Relaxed structures: IrSbTe

In IrSbTe, one Sb atom in 8 was replaced by Si or Pb. All runs used one cell of 24 atoms, in which the atoms and the lattice relaxed.

Si substituting for Sb in IrSbTe (P213), 1 in 8, relaxed in r2SCAN (VASP):
{"group": "R3", "cell": {"a": 9.053, "c": 22.29}, "sites": [["Ir", "3a", 0, 0, 0.0006], ["Ir", "3a", 0, 0, 0.502], ["Ir", "9b", 0.0019, 0.5, 0.4992], ["Ir", "9b", 0.0165, 0.5064, 0.9989], ["Sb", "3a", 0, 0, 0.8117], ["Sb", "9b", 0.0828, 0.413, 0.2295], ["Sb", "9b", 0.084, 0.4155, 0.7288], ["Si", "3a", 0, 0, 0.3139], ["Te", "3a", 0, 0, 0.1931], ["Te", "3a", 0, 0, 0.6854], ["Te", "9b", 0.0001, 0.753, 0.4372], ["Te", "9b", 0.0041, 0.751, 0.9375]]}

Si substituting for Sb in IrSbTe (P213), 1 in 8, relaxed in PBEsol (Quantum ESPRESSO):
{"group": "R3", "cell": {"a": 9.001, "c": 22.206}, "sites": [["Ir", "3a", 0, 0, 0.0007], ["Ir", "3a", 0, 0, 0.5025], ["Ir", "9b", 0.0021, 0.4996, 0.499], ["Ir", "9b", 0.0172, 0.5059, 0.9988], ["Sb", "3a", 0, 0, 0.8117], ["Sb", "9b", 0.0831, 0.4125, 0.2294], ["Sb", "9b", 0.0848, 0.415, 0.7287], ["Si", "3a", 0, 0, 0.3148], ["Te", "3a", 0, 0, 0.1933], ["Te", "3a", 0, 0, 0.6846], ["Te", "9b", 0.0009, 0.7534, 0.4373], ["Te", "9b", 0.0053, 0.7515, 0.9375]]}

Pb substituting for Sb in IrSbTe (P213), 1 in 8, relaxed in r2SCAN (VASP):
{"group": "R3", "cell": {"a": 9.158, "c": 22.302}, "sites": [["Ir", "3a", 0, 0, 0.4996], ["Ir", "3a", 0, 0, 0.9995], ["Ir", "9b", 0.0081, 0.5022, 0.9997], ["Ir", "9b", 0.1653, 0.3347, 0.8339], ["Pb", "3a", 0, 0, 0.6842], ["Sb", "3a", 0, 0, 0.1857], ["Sb", "9b", 0.0023, 0.2505, 0.4378], ["Sb", "9b", 0.0032, 0.2515, 0.9381], ["Te", "3a", 0, 0, 0.3119], ["Te", "3a", 0, 0, 0.8142], ["Te", "9b", 0.0823, 0.6669, 0.7291], ["Te", "9b", 0.0828, 0.6674, 0.2296]]}

Pb substituting for Sb in IrSbTe (P213), 1 in 8, relaxed in PBEsol (Quantum ESPRESSO):
{"group": "R3", "cell": {"a": 9.112, "c": 22.175}, "sites": [["Ir", "3a", 0, 0, 0.4994], ["Ir", "3a", 0, 0, 0.9993], ["Ir", "9b", 0.0069, 0.5012, 0.9998], ["Ir", "9b", 0.1651, 0.335, 0.8339], ["Pb", "3a", 0, 0, 0.6839], ["Sb", "3a", 0, 0, 0.1852], ["Sb", "9b", 0.0034, 0.2513, 0.438], ["Sb", "9b", 0.0041, 0.2519, 0.9383], ["Te", "3a", 0, 0, 0.3121], ["Te", "3a", 0, 0, 0.8144], ["Te", "9b", 0.0827, 0.6677, 0.729], ["Te", "9b", 0.0833, 0.6682, 0.2294]]}
